Computed properties of Zn2InGaP2O2 (Pm)

Zn2InGaP2O2 was built from ZnInNO (Pmc21) by replacing N by P, then making a 1 + 1 superlattice of In and Ga (001) planes (on the ordered crystal's own axes).

VASP relaxed the cell in r2SCAN, with PBE PAW potentials (O, P, Zn, Ga_d, In_d), a 520 eV cutoff, Gaussian smearing of 0.1 eV. A copy was also relaxed with PBEsol (VASP) and the machine-learned potential MACE-MPA-0.

Computing times, on virtual CPUs of a shared Intel Xeon server
Method | k-points | One run
r2SCAN (VASP) | 10×7×6 | 3.8 min on 12 CPUs
PBEsol (VASP) | 10×7×6 | 1.9 min on 4 CPUs
revTPSS (VASP) | 10×7×6 | 7.3 min on 6 CPUs
HSE06 (VASP) | 10×6×6 | 69 min on 16 CPUs
MACE-MPA-0 | n/a | under 1 s on 1 CPU
One run is the wall time to compute the 8-atom cell from scratch, at fixed geometry with those k-points, plus any analysis of its bands, orbitals and charges, which differs between methods. HSE06 (VASP) takes its exact exchange from every second k-point along each axis.

A machine-learned potential finds that this structure, once disturbed, distorts and gains at least 17 meV per atom. The formation energy's elemental references include orthorhombic P. Optical values are for the mean permittivity over polarisations, from direct transitions, broadened by 0.1 eV or more, and lack excitons, local fields and phonons. They have a k-mesh of their own (14×10×10), which can leave them a few per cent off. Free electrons have Gaussian fillings of 0.2 eV here, and an assumed damping of 0.1 eV. In tests on transparent crystals, the index at 589 nm was typically 11% too high in PBEsol and 6% too high in r2SCAN. In tests on known metals, the reflectance of orange or red light was typically 5 points off, but up to 30 in coloured ones such as copper and gold. In tests on known crystals, the index and extinction at 193 nm were typically 0.1 off, and at times 0.6.

Formation energy (eV/atom): r2SCAN gives −0.867, PBEsol gives −0.740, MACE-MPA-0 gives −0.832
Volume per atom (Å³): r2SCAN gives 16.72, PBEsol gives 16.59, MACE-MPA-0 gives 17.22
Reflectance at 589 nm (%): r2SCAN gives 25.6, PBEsol gives 28.2
Refractive index at 589 nm: r2SCAN gives 2.96, PBEsol gives 3.08
Extinction coefficient at 193 nm: r2SCAN gives 2.11, PBEsol gives 2.03

It has no band gap in r2SCAN.

At 0 K, MACE-MPA-0 finds it unstable, with imaginary vibration at the zone centre (down to 77i cm⁻¹).

The crystal is monoclinic (Pm). Its primitive cell in extended XYZ format, in Å:
8
Lattice="-3.7621 0 0 0 0.0401 -5.8623 0 -6.0669 0.042" pbc="T T T"
P -1.881 -4.331 -0.684
P -1.881 -1.874 -3.5
O 0 -4.967 -3.536
O 0 -0.963 -0.679
Zn 0 -5.143 -5.585
Zn 0 -0.797 -2.733
Ga -1.881 -4.151 -2.983
In -1.881 -1.906 -0.136